Relaxed structures: LiRuN

Biaxial strain was applied to LiRuN in the (0001) plane. Positive strain is tensile. Indices refer to the conventional cell of the ordered crystal (P63mc). The atoms and the rest of the lattice relaxed, so that the only stress is the imposed one.

LiRuN (P63mc), +0.8% biaxial strain in the (0001) plane, relaxed in PBEsol (Quantum ESPRESSO):
{"group": "P6_3mc", "cell": {"a": 3.187, "c": 8.508}, "sites": [["Li", "2b", "1/3", "2/3", 0.2543], ["N", "2b", "1/3", "2/3", 0.5712], ["Ru", "2a", 0, 0, 0.0192]]}

LiRuN (P63mc), +1.6% biaxial strain in the (0001) plane, relaxed in PBEsol (Quantum ESPRESSO):
{"group": "P6_3mc", "cell": {"a": 3.212, "c": 8.437}, "sites": [["Li", "2b", "1/3", "2/3", 0.2547], ["N", "2b", "1/3", "2/3", 0.5702], ["Ru", "2a", 0, 0, 0.0197]]}

LiRuN (P63mc), +2.4% biaxial strain in the (0001) plane, relaxed in PBEsol (Quantum ESPRESSO):
{"group": "P6_3mc", "cell": {"a": 3.238, "c": 8.367}, "sites": [["Li", "2b", "1/3", "2/3", 0.2552], ["N", "2b", "1/3", "2/3", 0.5692], ["Ru", "2a", 0, 0, 0.0202]]}

LiRuN (P63mc), +2.4% biaxial strain in the (0001) plane, other dimensions held, relaxed in PBEsol (Quantum ESPRESSO):
{"group": "P6_3mc", "cell": {"a": 3.238, "c": 8.568}, "sites": [["Li", "2b", "1/3", "2/3", 0.2543], ["N", "2b", "1/3", "2/3", 0.5694], ["Ru", "2a", 0, 0, 0.021]]}
